Relaxed structures: ZnNbF6

Hydrostatic pressure was applied to ZnNbF6. The atoms and the lattice relaxed at each pressure.

ZnNbF6 (P312), relaxed in LDA (SIESTA):
{"group": "P312", "cell": {"a": 4.824, "c": 4.733}, "sites": [["F", "6l", 0.0067, 0.3365, 0.2525], ["Nb", "1d", "1/3", "2/3", 0.5], ["Zn", "1a", 0, 0, 0]]}

ZnNbF6 (P312), at 5 GPa, relaxed in r2SCAN (our DFT code):
{"group": "P312", "cell": {"a": 4.793, "c": 4.754}, "sites": [["F", "6l", 0.0045, 0.336, 0.2517], ["Nb", "1d", "1/3", "2/3", 0.5], ["Zn", "1a", 0, 0, 0]]}

ZnNbF6 (P312), at 5 GPa, relaxed in PBEsol (our DFT code):
{"group": "P312", "cell": {"a": 4.805, "c": 4.735}, "sites": [["F", "6l", 0.0053, 0.3369, 0.2526], ["Nb", "1d", "1/3", "2/3", 0.5], ["Zn", "1a", 0, 0, 0]]}

ZnNbF6 (P312), at 5 GPa, relaxed in LDA (SIESTA):
{"group": "P312", "cell": {"a": 4.692, "c": 4.692}, "sites": [["F", "6l", 0.3415, 0.0066, 0.2516], ["Nb", "1d", "1/3", "2/3", 0.5], ["Zn", "1a", 0, 0, 0]]}

ZnNbF6 (P312), at 10 GPa, relaxed in r2SCAN (our DFT code):
{"group": "P312", "cell": {"a": 4.691, "c": 4.709}, "sites": [["F", "6l", 0.3398, 0.0054, 0.251], ["Nb", "1d", "1/3", "2/3", 0.5], ["Zn", "1a", 0, 0, 0]]}

ZnNbF6 (P312), at 10 GPa, relaxed in PBEsol (our DFT code):
{"group": "P312", "cell": {"a": 4.695, "c": 4.692}, "sites": [["F", "6l", 0.3406, 0.0053, 0.2518], ["Nb", "1d", "1/3", "2/3", 0.5], ["Zn", "1a", 0, 0, 0]]}

ZnNbF6 (P312), at 10 GPa, relaxed in LDA (SIESTA):
{"group": "P312", "cell": {"a": 4.612, "c": 4.645}, "sites": [["F", "6l", 0.3482, 0.0144, 0.2507], ["Nb", "1d", "1/3", "2/3", 0.5], ["Zn", "1a", 0, 0, 0]]}

ZnNbF6 (P312), at 15 GPa, relaxed in r2SCAN (our DFT code):
{"group": "P312", "cell": {"a": 4.62, "c": 4.662}, "sites": [["F", "6l", 0.3454, 0.0122, 0.2503], ["Nb", "1d", "1/3", "2/3", 0.5], ["Zn", "1a", 0, 0, 0]]}

ZnNbF6 (P312), at 15 GPa, relaxed in PBEsol (our DFT code):
{"group": "P312", "cell": {"a": 4.62, "c": 4.645}, "sites": [["F", "6l", 0.3466, 0.0126, 0.251], ["Nb", "1d", "1/3", "2/3", 0.5], ["Zn", "1a", 0, 0, 0]]}

ZnNbF6 (P312), at 15 GPa, relaxed in LDA (SIESTA):
{"group": "P312", "cell": {"a": 4.556, "c": 4.593}, "sites": [["F", "6l", 0.3528, 0.0201, 0.2499], ["Nb", "1d", "1/3", "2/3", 0.5], ["Zn", "1a", 0, 0, 0]]}

ZnNbF6 (P312), at 20 GPa, relaxed in r2SCAN (our DFT code):
{"group": "P312", "cell": {"a": 4.568, "c": 4.614}, "sites": [["F", "6l", 0.3495, 0.0174, 0.2497], ["Nb", "1d", "1/3", "2/3", 0.5], ["Zn", "1a", 0, 0, 0]]}

ZnNbF6 (P312), at 20 GPa, relaxed in PBEsol (our DFT code):
{"group": "P312", "cell": {"a": 4.565, "c": 4.597}, "sites": [["F", "6l", 0.351, 0.018, 0.2503], ["Nb", "1d", "1/3", "2/3", 0.5], ["Zn", "1a", 0, 0, 0]]}

ZnNbF6 (P312), at 20 GPa, relaxed in LDA (SIESTA):
{"group": "P312", "cell": {"a": 4.517, "c": 4.537}, "sites": [["F", "6l", 0.3564, 0.0244, 0.2491], ["Nb", "1d", "1/3", "2/3", 0.5], ["Zn", "1a", 0, 0, 0]]}
